Relaxed structures: BaPdSi

Films of BaPdSi with (001) faces were cut to different thicknesses. Each has the bulk's composition, and bare surfaces. The in-plane lattice was held at the bulk's, and all atoms relaxed.

BaPdSi (P213), relaxed in PBEsol (GPAW):
{"group": "P2_13", "cell": {"a": 6.645}, "sites": [["Ba", "4a", 0.115, 0.115, 0.115], ["Pd", "4a", 0.1564, 0.3436, 0.6564], ["Si", "4a", 0.0946, 0.5946, 0.9054]]}

The (001) surface of BaPdSi (P213), 6.6 Å film, relaxed in r2SCAN (VASP):
12
Lattice="6.7033 0 0 0 6.7033 0 0 0 18.3921" pbc="T T F"
Ba 2.708 3.967 6.611
Pd 1.192 1.271 6.713
Si 6.111 2.735 7.079
Ba 5.944 5.955 8.128
Si 2.798 0.567 8.206
Pd 4.394 2.264 8.601
Pd 2.309 5.615 9.791
Si 3.905 3.918 10.186
Ba 0.76 2.604 10.264
Si 0.592 6.086 11.313
Pd 5.511 4.623 11.679
Ba 3.996 0.615 11.781

The (001) surface of BaPdSi (P213), 6.6 Å film, relaxed in PBEsol (GPAW):
12
Lattice="6.6454 0 0 0 6.6454 0 0 0 18.3921" pbc="T T F"
Pd 1.197 1.239 6.692
Ba 2.67 3.973 6.665
Si 6.088 2.71 7.094
Ba 5.887 5.884 8.149
Si 2.778 0.567 8.216
Pd 4.378 2.24 8.608
Pd 2.267 5.563 9.784
Ba 0.759 2.561 10.243
Si 3.867 3.89 10.176
Si 0.558 6.033 11.298
Ba 3.976 0.65 11.727
Pd 5.449 4.562 11.7

The (001) surface of BaPdSi (P213), 10.0 Å film, relaxed in r2SCAN (VASP):
18
Lattice="6.7033 0 0 0 6.7033 0 0 0 21.7098" pbc="T T F"
Ba 2.652 4.007 6.555
Pd 1.152 1.279 6.661
Si 6.052 2.721 7.022
Si 2.732 0.574 8.199
Ba 5.934 5.946 8.18
Pd 4.331 2.317 8.554
Pd 2.263 5.634 9.847
Ba 0.762 2.585 10.136
Si 3.934 3.982 10.219
Si 0.582 6.073 11.491
Ba 4.113 0.767 11.574
Pd 5.614 4.42 11.863
Pd 0.979 1.035 13.156
Si 6.084 2.778 13.51
Ba 2.582 4.109 13.529
Si 2.701 0.631 14.688
Pd 4.503 2.073 15.048
Ba 6.004 6.048 15.155

The (001) surface of BaPdSi (P213), 10.0 Å film, relaxed in PBEsol (GPAW):
18
Lattice="6.6454 0 0 0 6.6454 0 0 0 21.7098" pbc="T T F"
Ba 2.604 4.013 6.623
Pd 1.157 1.237 6.658
Si 6.033 2.691 7.058
Si 2.713 0.566 8.226
Ba 5.875 5.877 8.232
Pd 4.306 2.288 8.568
Pd 2.219 5.574 9.849
Ba 0.757 2.541 10.14
Si 3.89 3.942 10.218
Si 0.567 6.026 11.492
Ba 4.08 0.781 11.57
Pd 5.542 4.394 11.861
Pd 0.983 1.035 13.142
Si 6.035 2.757 13.484
Ba 2.553 4.092 13.478
Si 2.711 0.632 14.652
Pd 4.48 2.086 15.052
Ba 5.926 5.956 15.087

The (001) surface of BaPdSi (P213), 13.3 Å film, relaxed in r2SCAN (VASP):
24
Lattice="6.7033 0 0 0 6.7033 0 0 0 25.0276" pbc="T T F"
Ba 2.69 4.021 6.54
Pd 1.182 1.311 6.66
Si 6.068 2.739 6.986
Si 2.765 0.578 8.189
Ba 5.967 5.954 8.181
Pd 4.369 2.312 8.536
Pd 2.299 5.614 9.801
Ba 0.78 2.564 10.116
Si 3.968 3.97 10.193
Si 0.636 6.051 11.47
Ba 4.12 0.741 11.592
Pd 5.656 4.365 11.848
Pd 1.047 1.013 13.18
Ba 2.583 4.092 13.435
Si 6.068 2.7 13.557
Si 2.735 0.618 14.834
Ba 5.923 5.915 14.912
Pd 4.405 2.263 15.227
Pd 2.335 5.664 16.492
Ba 0.736 2.603 16.847
Si 3.938 3.93 16.839
Si 0.636 6.091 18.041
Pd 5.522 4.662 18.368
Ba 4.013 0.669 18.488

The (001) surface of BaPdSi (P213), 13.3 Å film, relaxed in PBEsol (GPAW):
24
Lattice="6.6454 0 0 0 6.6454 0 0 0 25.0276" pbc="T T F"
Ba 2.636 4.026 6.624
Pd 1.178 1.264 6.672
Si 6.048 2.719 7.043
Si 2.743 0.572 8.228
Ba 5.905 5.887 8.248
Pd 4.34 2.287 8.57
Pd 2.259 5.557 9.82
Ba 0.78 2.528 10.132
Si 3.927 3.933 10.217
Si 0.621 6.006 11.485
Ba 4.089 0.753 11.609
Pd 5.596 4.34 11.862
Pd 1.05 1.017 13.166
Ba 2.557 4.076 13.418
Si 6.024 2.683 13.543
Si 2.719 0.611 14.81
Ba 5.865 5.851 14.895
Pd 4.386 2.234 15.208
Pd 2.306 5.61 16.458
Ba 0.74 2.565 16.78
Si 3.902 3.895 16.8
Si 0.597 6.041 17.984
Ba 4.009 0.703 18.403
Pd 5.467 4.586 18.356
